Relaxed structures: CaZn5

In CaZn5, every Zn atom was replaced by Cu or Hg. Each began in the structure of CaZn5, and the atoms and the lattice relaxed within its symmetry.

CaZn5 (P6/mmm), relaxed in PBE+D3(BJ) (Quantum ESPRESSO):
{"group": "P6/mmm", "cell": {"a": 5.268, "c": 4.165}, "sites": [["Ca", "1a", 0, 0, 0], ["Zn", "2c", "1/3", "2/3", 0], ["Zn", "3g", 0, 0.5, 0.5]]}

CaZn5 (P6/mmm), relaxed in RPBE (SIESTA):
{"group": "P6/mmm", "cell": {"a": 5.414, "c": 4.252}, "sites": [["Ca", "1a", 0, 0, 0], ["Zn", "2c", "1/3", "2/3", 0], ["Zn", "3g", 0, 0.5, 0.5]]}

CaCu5 (P6/mmm), relaxed in PBEsol (VASP):
{"group": "P6/mmm", "cell": {"a": 5.01, "c": 4.012}, "sites": [["Ca", "1a", 0, 0, 0], ["Cu", "2c", "1/3", "2/3", 0], ["Cu", "3g", 0, 0.5, 0.5]]}

CaCu5 (P6/mmm), relaxed in PBE+D3(BJ) (Quantum ESPRESSO):
{"group": "P6/mmm", "cell": {"a": 4.976, "c": 4.02}, "sites": [["Ca", "1a", 0, 0, 0], ["Cu", "2c", "1/3", "2/3", 0], ["Cu", "3g", 0, 0.5, 0.5]]}

CaCu5 (P6/mmm), relaxed in RPBE (SIESTA):
{"group": "P6/mmm", "cell": {"a": 5.19, "c": 4.13}, "sites": [["Ca", "1a", 0, 0, 0], ["Cu", "2c", "1/3", "2/3", 0], ["Cu", "3g", 0, 0.5, 0.5]]}

CaCu5 (P6/mmm), held on the lattice of CaZn5, relaxed in PBEsol (VASP):
{"group": "P6/mmm", "cell": {"a": 5.3, "c": 4.149}, "sites": [["Ca", "1a", 0, 0, 0], ["Cu", "2c", "1/3", "2/3", 0], ["Cu", "3g", 0, 0.5, 0.5]]}

CaCu5 (P6/mmm), held on the lattice of CaZn5, relaxed in RPBE (SIESTA):
{"group": "P6/mmm", "cell": {"a": 5.415, "c": 4.252}, "sites": [["Ca", "1a", 0, 0, 0], ["Cu", "2c", "1/3", "2/3", 0], ["Cu", "3g", 0, 0.5, 0.5]]}
